Crystal record: MoCuAl (I4mm)

This crystal was derived from TaCuAl (I4mm) by replacing Ta by Mo.

How was it computed?
Structure relaxed by r2SCAN in our DFT code. Relaxed separately: PBEsol (our DFT code).

Computing times, on virtual CPUs of a shared AMD EPYC server
Method | k-points | One run
r2SCAN (our DFT code) | 13×13×13 | 37 s on 1 CPU
PBEsol (our DFT code) | 13×13×13 | 26 s on 1 CPU
r2SCAN+SOC (VASP) | 13×13×13 | not given
MS1 (VASP) | 13×13×13 | not given
HSE03+SOC (our DFT code) | 11×11×11 | 1.8 min on 16 CPUs
HSE06 (our DFT code) | 11×11×11 | 48 s on 4 CPUs
One run is the wall time to compute the 3-atom cell from scratch, at fixed geometry with those k-points, plus any analysis of its bands, orbitals and charges, which differs between methods.

The plasma energy is the unscreened one, from the bands' slopes on the Fermi surface, which was sampled on a fine grid of its own, and not on the k-mesh. It is not the plasmon's energy, which is shifted by transitions between bands. Among metals that have been measured, Drude fits to optical data mostly come within 10% of such values for simple and noble metals. They are up to about 40% lower for transition metals and their compounds, and lower still for strongly correlated ones. The mean over directions is a root mean square. The product ρλ of resistivity and mean free path follows from the Fermi surface alone, which was sampled on a fine grid of its own, and not on the k-mesh. It assumes one mean free path λ for all electrons, and gives neither ρ nor λ by itself. The smaller it is, the less resistivity a thin film's or wire's surfaces add. As a guide to real films it is rough: among metals that have been measured, fits to resistivity against thickness match it for some, and are larger for most, at times tenfold. The mean over directions is a harmonic one, and can be far from the value in any one direction: here the values in the basal plane and along c differ by a factor of up to 1.7.

What does the calculation predict?
Method | Formation energy (eV/atom) | Volume per atom (Å³) | Drude plasma energy (mean over directions), in eV | Resistivity times mean free path, ρλ (mean over directions), in 10⁻¹⁶ Ω m²
r2SCAN | −0.045 | 13.86 | 5.05 | 11.3
PBEsol | −0.032 | 13.69 | 5.14 | 10.2

It has no band gap in r2SCAN, and the states at the Fermi level are mainly Mo d. It has none in HSE03+SOC or HSE06 either.

What is known of its stability?
At 0 K, PBEsol finds an imaginary vibration in a supercell of 375 atoms, which may only come from too few k-points, though PBEsol in the program VASP finds no imaginary vibration at the zone centre.

Where are the atoms?
The crystal is tetragonal (I4mm). Its primitive cell in JSON:
{"lattice_angstrom": [[0.0, -2.6789, 0.0], [-2.6789, 0.0, 0.0], [1.3394, -1.3394, -5.7924]], "species": ["Al", "Cu", "Mo"], "fractional": [[0.6782, 0.3218, 0.6436], [0.3306, 0.6694, 0.3388], [0.0019, 0.9981, 0.9962]]}